Relaxed structures: CoNiB

Films of CoNiB with (110) faces were cut to different thicknesses. Each has the bulk's composition, and bare surfaces. Indices refer to the conventional cell of the ordered crystal (Fmmm). On the tetragonal axes of the simpler crystal in which Co and Ni aren't told apart, (110) is of the type {112}. The in-plane lattice was held at the bulk's, and all atoms relaxed.

The (110) surface of CoNiB (Fmmm), 3.6 Å film, spin-polarized, relaxed in PBE (VASP):
12
Lattice="7.07 0 0 0 4.0867 0 0 0 16.0248" pbc="T T F"
Ni 0 1.9 6.741
Co 2.288 3.015 7.084
Co 4.782 3.015 7.084
B 1.645 0.924 7.253
B 5.425 0.924 7.253
Ni 3.535 0.994 7.947
Ni 0 3.93 8.078
B 1.89 4 8.772
B 5.18 4 8.772
Co 1.247 1.909 8.941
Co 5.823 1.909 8.941
Ni 3.535 3.024 9.284

The (110) surface of CoNiB (Fmmm), 5.4 Å film, spin-polarized, relaxed in PBE (VASP):
18
Lattice="7.07 0 0 0 4.0867 0 0 0 17.8317" pbc="T T F"
Ni 0 1.893 6.57
B 1.697 0.918 7.227
B 5.373 0.918 7.227
Co 2.314 3.015 7.161
Co 4.756 3.015 7.161
Ni 0 3.931 7.702
Ni 3.535 0.935 8.12
Co 1.176 1.921 8.916
Co 5.894 1.921 8.916
B 1.79 3.964 8.916
B 5.28 3.964 8.916
Ni 3.535 2.906 9.711
Ni 0 3.997 10.129
B 1.697 2.923 10.604
B 5.373 2.923 10.604
Co 2.314 0.826 10.671
Co 4.756 0.826 10.671
Ni 0 1.948 11.261

The (110) surface of CoNiB (Fmmm), 7.2 Å film, spin-polarized, relaxed in PBE (VASP):
24
Lattice="7.07 0 0 0 4.0867 0 0 0 19.6385" pbc="T T F"
Ni 0 1.9 6.601
B 1.673 0.929 7.244
B 5.397 0.929 7.244
Co 2.298 3.012 7.151
Co 4.772 3.012 7.151
Ni 0 3.928 7.743
Ni 3.535 0.935 8.035
B 1.76 3.971 8.915
B 5.31 3.971 8.915
Co 1.173 1.926 8.957
Co 5.897 1.926 8.957
Ni 3.535 2.944 9.447
Ni 0 3.9 10.191
Co 2.362 0.832 10.682
Co 4.708 0.832 10.682
B 1.775 2.873 10.724
B 5.295 2.873 10.724
Ni 0 1.823 11.604
Ni 3.535 2.917 11.896
B 1.862 1.829 12.395
B 5.208 1.829 12.395
Co 1.237 3.833 12.488
Co 5.833 3.833 12.488
Ni 3.535 0.858 13.038
